Relaxed structures: SiGe2N4

Films of SiGe2N4 with (010) faces were cut to different thicknesses. Each has the bulk's composition, and bare surfaces. Indices refer to the conventional cell of the ordered crystal (P21/m). On the hexagonal axes of the simpler crystal in which Si and Ge aren't told apart, (010) is of the type {0001}. The in-plane lattice was held at the bulk's, and all atoms relaxed.

The (010) surface of SiGe2N4 (P21/m), 4.5 Å film, relaxed in r2SCAN (VASP):
21
Lattice="7.9001 -0.0021 0 -3.8842 6.8528 0 0 0 16.0218" pbc="T T F"
N 0.109 4.616 6.154
N 5.492 0.286 6.439
N 4.892 4.503 6.387
N 1.648 1.909 6.492
Ge 0.183 2.789 6.617
Ge -1.551 5.408 6.585
Si 1.482 5.55 6.688
Ge 5.482 1.247 8.011
Si 2.373 1.462 8.011
N 3.924 2.254 8.011
N -1.025 2.56 8.011
Ge 4.079 4.093 8.011
N 2.26 4.746 8.011
N -1.224 6.554 8.011
Si 1.482 5.55 9.333
Ge 0.183 2.789 9.405
Ge -1.551 5.408 9.437
N 1.648 1.909 9.53
N 5.492 0.286 9.583
N 4.892 4.503 9.635
N 0.109 4.616 9.867

The (010) surface of SiGe2N4 (P21/m), 6.0 Å film, relaxed in r2SCAN (VASP):
28
Lattice="7.9001 -0.0021 0 -3.8842 6.8528 0 0 0 17.5327" pbc="T T F"
N 0.11 4.607 6.243
N 5.38 0.204 6.398
N 5.039 4.43 6.351
N 1.64 2.06 6.485
Ge 0.126 2.816 6.721
Ge -1.496 5.435 6.687
Si 1.485 5.491 6.794
Ge 5.443 1.22 7.861
Si 2.354 1.516 7.914
Ge 4.115 4.08 7.862
N 3.923 2.249 8.025
N -1.387 6.635 8.036
N -0.999 2.344 8.05
N 2.414 4.839 8.054
N 5.403 0.215 9.497
N 1.602 2.011 9.479
N 5.015 4.506 9.482
N 0.092 4.602 9.508
Si 1.662 5.335 9.618
Ge -0.099 2.771 9.671
Ge -1.427 5.631 9.671
Si 2.531 1.36 10.739
Ge 5.511 1.416 10.846
Ge 3.89 4.034 10.812
N 2.376 4.791 11.048
N -1.364 6.646 11.135
N -1.023 2.42 11.182
N 3.906 2.244 11.29

The (010) surface of SiGe2N4 (P21/m), 7.6 Å film, relaxed in r2SCAN (VASP):
35
Lattice="7.9001 -0.0021 0 -3.8842 6.8528 0 0 0 19.0436" pbc="T T F"
N 0.111 4.607 6.203
N 5.411 0.196 6.419
N 5.026 4.456 6.37
N 1.62 2.056 6.522
Ge -1.495 5.458 6.62
Ge 0.095 2.807 6.658
Si 1.502 5.474 6.761
Ge 5.414 1.19 7.917
Ge 4.147 4.072 7.921
Si 2.349 1.542 7.973
N 3.92 2.254 7.986
N -1.069 2.403 7.995
N 2.407 4.779 8.028
N -1.32 6.657 7.985
N 5.511 0.209 9.522
N 1.55 1.909 9.522
Ge -0.097 2.748 9.522
N 0.102 4.604 9.522
N 4.933 4.645 9.522
Si 1.687 5.335 9.522
Ge -1.434 5.643 9.522
N -1.069 2.403 11.049
N 2.407 4.779 11.016
Ge 5.414 1.19 11.127
Si 2.349 1.542 11.07
N 3.92 2.254 11.057
Ge 4.147 4.072 11.122
N -1.32 6.657 11.059
Si 1.502 5.474 12.283
Ge 0.095 2.807 12.386
Ge -1.495 5.458 12.424
N 1.62 2.056 12.521
N 5.411 0.196 12.624
N 5.026 4.456 12.674
N 0.111 4.607 12.841
